Relaxed structures: NbIr3

A uniaxial stress strained NbIr3 along [111]. Positive strain is tensile. The atoms and the rest of the lattice relaxed, so that the only stress is the imposed one.

NbIr3 (Pm-3m), relaxed in WC (GPAW):
{"group": "Pm-3m", "cell": {"a": 3.888}, "sites": [["Ir", "3c", 0, 0.5, 0.5], ["Nb", "1a", 0, 0, 0]]}

NbIr3 (Pm-3m), +1% uniaxial strain along [111], relaxed in r2SCAN (our DFT code):
{"group": "R-3m", "cell": {"a": 5.504, "c": 6.821}, "sites": [["Ir", "9e", 0, 0.5, 0], ["Nb", "3a", 0, 0, 0]]}

NbIr3 (Pm-3m), +1% uniaxial strain along [111], relaxed in PBEsol (our DFT code):
{"group": "R-3m", "cell": {"a": 5.479, "c": 6.79}, "sites": [["Ir", "9e", 0, 0.5, 0], ["Nb", "3a", 0, 0, 0]]}

NbIr3 (Pm-3m), +1% uniaxial strain along [111], relaxed in OFR2 (VASP):
{"group": "R-3m", "cell": {"a": 5.489, "c": 6.802}, "sites": [["Ir", "9e", 0, 0.5, 0], ["Nb", "3a", 0, 0, 0]]}

NbIr3 (Pm-3m), +1% uniaxial strain along [111], relaxed in SCAN (VASP):
{"group": "R-3m", "cell": {"a": 5.441, "c": 6.743}, "sites": [["Ir", "9e", 0, 0.5, 0], ["Nb", "3a", 0, 0, 0]]}

NbIr3 (Pm-3m), +1% uniaxial strain along [111], relaxed in HSE06 (our DFT code):
{"group": "R-3m", "cell": {"a": 5.478, "c": 6.788}, "sites": [["Ir", "9e", 0, 0.5, 0], ["Nb", "3a", 0, 0, 0]]}

NbIr3 (Pm-3m), +2% uniaxial strain along [111], relaxed in r2SCAN (our DFT code):
{"group": "R-3m", "cell": {"a": 5.495, "c": 6.889}, "sites": [["Ir", "9e", 0, 0.5, 0], ["Nb", "3a", 0, 0, 0]]}

NbIr3 (Pm-3m), +2% uniaxial strain along [111], relaxed in PBEsol (our DFT code):
{"group": "R-3m", "cell": {"a": 5.47, "c": 6.857}, "sites": [["Ir", "9e", 0, 0.5, 0], ["Nb", "3a", 0, 0, 0]]}

NbIr3 (Pm-3m), +2% uniaxial strain along [111], relaxed in OFR2 (VASP):
{"group": "R-3m", "cell": {"a": 5.479, "c": 6.87}, "sites": [["Ir", "9e", 0, 0.5, 0], ["Nb", "3a", 0, 0, 0]]}

NbIr3 (Pm-3m), +2% uniaxial strain along [111], relaxed in SCAN (VASP):
{"group": "R-3m", "cell": {"a": 5.432, "c": 6.809}, "sites": [["Ir", "9e", 0, 0.5, 0], ["Nb", "3a", 0, 0, 0]]}

NbIr3 (Pm-3m), +2% uniaxial strain along [111], relaxed in HSE06 (our DFT code):
{"group": "R-3m", "cell": {"a": 5.469, "c": 6.855}, "sites": [["Ir", "9e", 0, 0.5, 0], ["Nb", "3a", 0, 0, 0]]}

NbIr3 (Pm-3m), +3% uniaxial strain along [111], relaxed in r2SCAN (our DFT code):
{"group": "R-3m", "cell": {"a": 5.487, "c": 6.956}, "sites": [["Ir", "9e", 0, 0.5, 0], ["Nb", "3a", 0, 0, 0]]}

NbIr3 (Pm-3m), +3% uniaxial strain along [111], relaxed in PBEsol (our DFT code):
{"group": "R-3m", "cell": {"a": 5.461, "c": 6.925}, "sites": [["Ir", "9e", 0, 0.5, 0], ["Nb", "3a", 0, 0, 0]]}

NbIr3 (Pm-3m), +3% uniaxial strain along [111], relaxed in WC (GPAW):
{"group": "R-3m", "cell": {"a": 5.47, "c": 6.936}, "sites": [["Ir", "9e", 0, 0.5, 0], ["Nb", "3a", 0, 0, 0]]}

NbIr3 (Pm-3m), +3% uniaxial strain along [111], relaxed in OFR2 (VASP):
{"group": "R-3m", "cell": {"a": 5.47, "c": 6.937}, "sites": [["Ir", "9e", 0, 0.5, 0], ["Nb", "3a", 0, 0, 0]]}

NbIr3 (Pm-3m), +3% uniaxial strain along [111], relaxed in SCAN (VASP):
{"group": "R-3m", "cell": {"a": 5.424, "c": 6.876}, "sites": [["Ir", "9e", 0, 0.5, 0], ["Nb", "3a", 0, 0, 0]]}

NbIr3 (Pm-3m), +3% uniaxial strain along [111], relaxed in HSE06 (our DFT code):
{"group": "R-3m", "cell": {"a": 5.461, "c": 6.923}, "sites": [["Ir", "9e", 0, 0.5, 0], ["Nb", "3a", 0, 0, 0]]}

NbIr3 (Pm-3m), +3% uniaxial strain along [111], relaxed in optB88-vdW (SIESTA):
{"group": "R-3m", "cell": {"a": 5.524, "c": 7.008}, "sites": [["Ir", "9e", 0, 0.5, 0], ["Nb", "3a", 0, 0, 0]]}

NbIr3 (Pm-3m), +3% uniaxial strain along [111], other dimensions held, relaxed in r2SCAN (our DFT code):
{"group": "R-3m", "cell": {"a": 5.514, "c": 6.956}, "sites": [["Ir", "9e", 0, 0.5, 0], ["Nb", "3a", 0, 0, 0]]}

NbIr3 (Pm-3m), +3% uniaxial strain along [111], other dimensions held, relaxed in PBEsol (our DFT code):
{"group": "R-3m", "cell": {"a": 5.489, "c": 6.925}, "sites": [["Ir", "9e", 0, 0.5, 0], ["Nb", "3a", 0, 0, 0]]}

NbIr3 (Pm-3m), +3% uniaxial strain along [111], other dimensions held, relaxed in OFR2 (VASP):
{"group": "R-3m", "cell": {"a": 5.499, "c": 6.937}, "sites": [["Ir", "9e", 0, 0.5, 0], ["Nb", "3a", 0, 0, 0]]}

NbIr3 (Pm-3m), +3% uniaxial strain along [111], other dimensions held, relaxed in SCAN (VASP):
{"group": "R-3m", "cell": {"a": 5.451, "c": 6.876}, "sites": [["Ir", "9e", 0, 0.5, 0], ["Nb", "3a", 0, 0, 0]]}

NbIr3 (Pm-3m), +3% uniaxial strain along [111], other dimensions held, relaxed in HSE06 (our DFT code):
{"group": "R-3m", "cell": {"a": 5.488, "c": 6.923}, "sites": [["Ir", "9e", 0, 0.5, 0], ["Nb", "3a", 0, 0, 0]]}
